Relaxed structures: IrCo

In IrCo, every Co atom was replaced by Al, Fe, Ni or Pt. Each began in the structure of IrCo, and the atoms and the lattice relaxed within its symmetry.

IrAl (R-3m), relaxed in LDA:
{"group": "R-3m", "cell": {"a": 2.807, "c": 12.029}, "sites": [["Al", "3a", 0, 0, 0], ["Ir", "3b", 0, 0, 0.5]]}

IrFe (R-3m), spin-polarized, relaxed in LDA:
{"group": "R-3m", "cell": {"a": 2.623, "c": 12.462}, "sites": [["Fe", "3a", 0, 0, 0], ["Ir", "3b", 0, 0, 0.5]]}

IrNi (R-3m), relaxed in LDA:
{"group": "R-3m", "cell": {"a": 2.624, "c": 12.242}, "sites": [["Ir", "3b", 0, 0, 0.5], ["Ni", "3a", 0, 0, 0]]}

IrPt (R-3m), held on the lattice of IrCo, relaxed in LDA:
{"group": "R-3m", "cell": {"a": 2.612, "c": 12.32}, "sites": [["Ir", "3b", 0, 0, 0.5], ["Pt", "3a", 0, 0, 0]]}
